Relaxed structures: MgCdGe2P4

In MgCdGe2P4, one P atom in 16 was replaced by Si, S or Se. All runs used one cell of 32 atoms, in which the atoms and the lattice relaxed.

MgCdGe2P4 (I-4), relaxed in HSE06:
{"group": "I-4", "cell": {"a": 5.758, "c": 10.734}, "sites": [["Cd", "2d", 0, 0.5, 0.75], ["Ge", "2b", 0, 0, 0.5], ["Ge", "2c", 0, 0.5, 0.25], ["Mg", "2a", 0, 0, 0], ["P", "8g", 0.2177, 0.253, 0.3767]]}

Si substituting for P in MgCdGe2P4 (I-4), 1 in 16, spin-polarized, relaxed in r2SCAN:
32
Lattice="5.7494 -5.7986 0.0379 -5.7497 -5.799 -0.0361 -5.819 0.0014 -10.7851" pbc="T T T"
Ge -8.663 -8.671 -10.801
Ge -2.937 -8.687 -10.764
Mg -0.056 -5.81 -10.696
P -4.421 -7.421 -9.48
P -7.23 -4.142 -9.471
P -1.482 -4.142 -9.43
P -4.359 -1.619 -9.424
Ge -5.83 -8.672 -8.099
Cd -8.676 -5.767 -8.099
Cd -2.945 -5.814 -8.132
Ge -5.811 -2.885 -8.103
P -4.582 -4.369 -6.771
P -4.564 -10.081 -6.744
P -7.103 -7.264 -6.709
P -1.324 -7.235 -6.737
Mg -2.909 -8.695 -5.397
Ge -5.806 -5.816 -5.403
Ge -0.04 -5.781 -5.414
Mg -2.929 -3.043 -5.419
P -1.491 -10.334 -4.057
P -4.321 -7.054 -4.078
Si 1.399 -7.052 -4.006
P -1.466 -4.529 -4.042
Cd 0.028 -8.826 -2.687
Ge -2.873 -5.817 -2.713
Cd -0.014 -2.892 -2.674
Ge 2.863 -5.786 -2.624
P -1.574 -7.235 -1.378
P -4.1 -4.405 -1.312
P 1.638 -4.316 -1.294
P -1.605 -1.408 -1.302
Mg 0.004 -5.769 -0.022

Si substituting for P in MgCdGe2P4 (I-4), 1 in 16, spin-polarized, relaxed in PBEsol:
32
Lattice="5.7233 -5.7703 0.0402 -5.7268 -5.7738 -0.0369 -5.7972 0.0013 -10.7681" pbc="T T T"
Mg -0.061 -5.783 -10.673
P -4.403 -7.373 -9.461
P -7.209 -4.133 -9.451
P -1.486 -4.131 -9.408
P -4.334 -1.597 -9.398
Ge -5.813 -8.628 -8.084
Cd -2.938 -5.785 -8.122
Cd -8.643 -5.735 -8.084
Ge -5.792 -2.869 -8.089
P -4.561 -4.359 -6.768
P -4.541 -10.039 -6.736
P -7.094 -7.221 -6.701
P -1.337 -7.191 -6.73
Mg -2.898 -8.659 -5.387
Ge -5.788 -5.79 -5.391
Ge -0.035 -5.764 -5.401
Mg -2.917 -3.035 -5.415
P -4.31 -7.032 -4.068
P -1.483 -10.273 -4.037
Si 1.388 -7.049 -3.996
P -1.446 -4.497 -4.028
Cd 0.022 -8.783 -2.672
Ge -2.861 -5.79 -2.713
Cd -0.012 -2.876 -2.669
Ge 2.843 -5.768 -2.624
P -1.557 -7.205 -1.38
P -4.095 -4.381 -1.314
P 1.622 -4.286 -1.3
P -1.587 -1.407 -1.306
Ge -2.834 -8.63 -0.016
Ge 2.868 -8.648 0.022
Mg 0.004 -5.738 -0.027

Si substituting for P in MgCdGe2P4 (I-4), 1 in 16, spin-polarized, relaxed in HSE06:
32
Lattice="5.7468 -5.7973 0.0389 -5.7476 -5.7981 -0.0371 -5.8184 0.0013 -10.7989" pbc="T T T"
Ge -8.661 -8.669 -10.815
Ge -2.937 -8.685 -10.777
Mg -0.057 -5.809 -10.707
P -4.422 -7.42 -9.492
P -7.229 -4.14 -9.483
P -1.482 -4.138 -9.442
P -4.358 -1.62 -9.436
Ge -5.83 -8.669 -8.11
Cd -8.674 -5.767 -8.109
Cd -2.946 -5.812 -8.143
Ge -5.81 -2.884 -8.114
P -4.565 -10.078 -6.754
P -4.584 -4.368 -6.78
P -7.1 -7.266 -6.717
P -1.324 -7.233 -6.746
Mg -2.909 -8.693 -5.405
Ge -5.804 -5.817 -5.412
Ge -0.045 -5.775 -5.423
Mg -2.931 -3.048 -5.423
P -1.491 -10.334 -4.066
P -4.319 -7.051 -4.084
Si 1.396 -7.044 -4.009
P -1.468 -4.53 -4.046
Cd 0.024 -8.835 -2.686
Ge -2.873 -5.817 -2.716
Cd -0.014 -2.891 -2.678
Ge 2.865 -5.781 -2.625
P -1.574 -7.235 -1.381
P -4.096 -4.406 -1.312
P 1.639 -4.314 -1.295
P -1.605 -1.406 -1.303
Mg 0.003 -5.769 -0.023

S substituting for P in MgCdGe2P4 (I-4), 1 in 16, relaxed in r2SCAN:
32
Lattice="5.7794 -5.7065 0.0597 -5.7897 -5.7169 -0.0589 -5.8961 -0.0046 -10.8853" pbc="T T T"
Mg -11.61 -5.692 -10.884
Ge -8.749 -2.869 -10.885
P -4.49 -7.32 -9.564
P -7.308 -4.152 -9.564
P -1.527 -4.079 -9.512
P -4.423 -1.604 -9.502
Ge -5.905 -8.564 -8.172
Cd -8.761 -5.731 -8.163
Cd -3.056 -5.672 -8.224
Ge -5.902 -2.868 -8.205
P -1.507 -7.205 -6.872
P -4.689 -10.016 -6.809
P -7.131 -7.146 -6.768
P -4.602 -4.215 -6.789
Ge -0.262 -5.756 -5.536
Ge -5.815 -5.713 -5.471
Mg -3.024 -8.657 -5.444
Mg -3.045 -2.775 -5.376
P -1.473 -10.163 -4.087
P -4.366 -6.966 -4.122
S 1.374 -6.792 -4.057
P -1.56 -4.422 -4.117
Ge -2.938 -5.709 -2.759
Cd -0.026 -8.591 -2.692
Cd 0.047 -2.964 -2.716
Ge 3.068 -5.775 -2.569
P -1.642 -7.092 -1.39
P -4.143 -4.261 -1.38
P 1.719 -4.339 -1.311
P -1.464 -1.477 -1.243
Mg 0.013 -5.717 -0.051
Ge -2.875 -8.557 -0.038

S substituting for P in MgCdGe2P4 (I-4), 1 in 16, relaxed in PBEsol:
32
Lattice="5.7551 -5.6842 0.0571 -5.7647 -5.6938 -0.0579 -5.8678 -0.0056 -10.8532" pbc="T T T"
Mg -11.555 -5.666 -10.853
Ge -8.71 -2.857 -10.851
P -4.465 -7.28 -9.529
P -7.282 -4.148 -9.53
P -1.526 -4.077 -9.482
P -4.394 -1.587 -9.472
Cd -3.04 -5.65 -8.2
Ge -5.875 -2.857 -8.182
Ge -5.881 -8.533 -8.147
Cd -8.719 -5.712 -8.137
P -1.513 -7.175 -6.856
P -4.657 -9.99 -6.796
P -4.566 -4.204 -6.777
P -7.113 -7.118 -6.747
Ge -5.785 -5.693 -5.458
Ge -0.264 -5.736 -5.517
Mg -3.012 -8.631 -5.427
Mg -3.045 -2.759 -5.349
P -1.453 -10.109 -4.075
P -4.35 -6.949 -4.106
P -1.546 -4.389 -4.101
S 1.358 -6.759 -4.032
Ge -2.922 -5.686 -2.751
Cd -0.02 -8.554 -2.69
Cd 0.052 -2.956 -2.711
Ge 3.061 -5.755 -2.569
P -1.62 -7.07 -1.393
P -4.134 -4.235 -1.382
P 1.706 -4.318 -1.318
P -1.441 -1.483 -1.248
Mg 0.013 -5.691 -0.054
Ge -2.861 -8.522 -0.041

S substituting for P in MgCdGe2P4 (I-4), 1 in 16, relaxed in HSE06:
32
Lattice="5.7734 -5.7024 0.0571 -5.7852 -5.7143 -0.0606 -5.8897 -0.0094 -10.8991" pbc="T T T"
Mg -11.601 -5.695 -10.9
Ge -8.742 -2.874 -10.901
P -4.488 -7.325 -9.579
P -7.3 -4.151 -9.578
P -1.525 -4.08 -9.525
P -4.418 -1.608 -9.513
Ge -5.9 -8.566 -8.184
Cd -8.749 -5.733 -8.175
Cd -3.052 -5.678 -8.237
Ge -5.896 -2.87 -8.216
P -1.499 -7.203 -6.879
P -4.679 -10.012 -6.819
P -7.122 -7.149 -6.776
P -4.599 -4.22 -6.802
Mg -3.018 -8.651 -5.451
Ge -0.255 -5.756 -5.544
Ge -5.81 -5.713 -5.479
Mg -3.046 -2.779 -5.386
P -1.471 -10.158 -4.095
P -4.362 -6.962 -4.129
S 1.364 -6.782 -4.075
P -1.557 -4.426 -4.125
Ge -2.936 -5.708 -2.763
Cd -0.028 -8.584 -2.702
Cd 0.042 -2.958 -2.72
Ge 3.061 -5.766 -2.576
P -1.643 -7.089 -1.393
P -4.139 -4.26 -1.385
P 1.716 -4.334 -1.314
P -1.469 -1.473 -1.246
Mg 0.012 -5.713 -0.052
Ge -2.874 -8.552 -0.039

Se substituting for P in MgCdGe2P4 (I-4), 1 in 16, relaxed in r2SCAN:
32
Lattice="5.7953 -5.7181 0.0706 -5.8055 -5.7283 -0.0673 -5.93 -0.0021 -10.9304" pbc="T T T"
Ge -8.819 -8.556 -10.952
Mg -11.652 -5.703 -10.903
Ge -8.783 -2.872 -10.939
P -4.521 -7.326 -9.636
P -7.344 -4.153 -9.609
P -1.55 -4.067 -9.544
P -4.45 -1.599 -9.51
Cd -3.092 -5.682 -8.287
Ge -5.928 -8.559 -8.227
Cd -8.8 -5.725 -8.192
Ge -5.944 -2.871 -8.239
P -4.731 -10.014 -6.852
P -1.556 -7.218 -6.915
P -7.155 -7.149 -6.816
P -4.643 -4.238 -6.837
Ge -0.315 -5.746 -5.601
Mg -3.049 -8.682 -5.462
Ge -5.84 -5.73 -5.494
Mg -3.021 -2.843 -5.467
P -1.477 -10.179 -4.096
P -4.384 -6.98 -4.144
P -1.575 -4.431 -4.129
Se 1.383 -6.821 -4.046
Ge -2.952 -5.728 -2.771
Cd 0.05 -2.975 -2.731
Cd -0.052 -8.664 -2.638
Ge 3.12 -5.758 -2.518
P -1.654 -7.105 -1.388
P -4.144 -4.291 -1.367
P 1.735 -4.326 -1.295
P -1.44 -1.48 -1.231
Mg 0.011 -5.718 -0.066

Se substituting for P in MgCdGe2P4 (I-4), 1 in 16, relaxed in PBEsol:
32
Lattice="5.77 -5.6948 0.0688 -5.7808 -5.7057 -0.0668 -5.9027 -0.0037 -10.9" pbc="T T T"
Ge -8.78 -8.521 -10.924
Mg -11.599 -5.678 -10.87
Ge -8.745 -2.861 -10.909
P -4.498 -7.284 -9.606
P -7.319 -4.149 -9.576
P -1.551 -4.063 -9.514
P -4.421 -1.581 -9.476
Cd -3.078 -5.66 -8.266
Ge -5.906 -8.525 -8.205
Cd -8.759 -5.703 -8.166
Ge -5.919 -2.859 -8.216
P -1.567 -7.187 -6.899
P -4.703 -9.985 -6.84
P -7.138 -7.119 -6.797
P -4.612 -4.23 -6.828
Ge -0.319 -5.723 -5.584
Ge -5.812 -5.71 -5.481
Mg -3.039 -8.659 -5.444
Mg -3.02 -2.831 -5.446
P -1.459 -10.126 -4.084
P -4.368 -6.963 -4.129
P -1.56 -4.396 -4.111
Se 1.362 -6.79 -4.026
Ge -2.936 -5.707 -2.764
Cd 0.057 -2.967 -2.726
Cd -0.047 -8.632 -2.632
Ge 3.114 -5.738 -2.517
P -1.633 -7.084 -1.391
P -4.134 -4.269 -1.367
P 1.723 -4.304 -1.302
P -1.414 -1.488 -1.235
Mg 0.009 -5.689 -0.072

Se substituting for P in MgCdGe2P4 (I-4), 1 in 16, relaxed in HSE06:
32
Lattice="5.7907 -5.7141 0.0698 -5.8006 -5.7242 -0.069 -5.9259 -0.0045 -10.9453" pbc="T T T"
Ge -8.813 -8.554 -10.969
Ge -8.778 -2.874 -10.956
Mg -11.645 -5.702 -10.919
P -4.519 -7.326 -9.651
P -7.339 -4.151 -9.624
P -1.55 -4.067 -9.557
P -4.447 -1.602 -9.523
Cd -3.09 -5.685 -8.299
Ge -5.94 -2.872 -8.251
Ge -5.924 -8.556 -8.239
Cd -8.792 -5.724 -8.204
P -4.724 -10.007 -6.862
P -1.552 -7.215 -6.924
P -7.147 -7.148 -6.825
P -4.641 -4.239 -6.85
Ge -0.311 -5.745 -5.608
Mg -3.044 -8.676 -5.469
Ge -5.836 -5.727 -5.502
Mg -3.02 -2.846 -5.476
P -4.379 -6.974 -4.151
P -1.473 -10.172 -4.102
Se 1.381 -6.808 -4.056
P -1.573 -4.433 -4.137
Ge -2.95 -5.725 -2.776
Cd 0.046 -2.969 -2.735
Cd -0.049 -8.653 -2.646
Ge 3.116 -5.749 -2.523
P -1.656 -7.101 -1.392
P -4.141 -4.289 -1.371
P 1.733 -4.322 -1.298
P -1.444 -1.476 -1.234
Mg 0.009 -5.715 -0.068
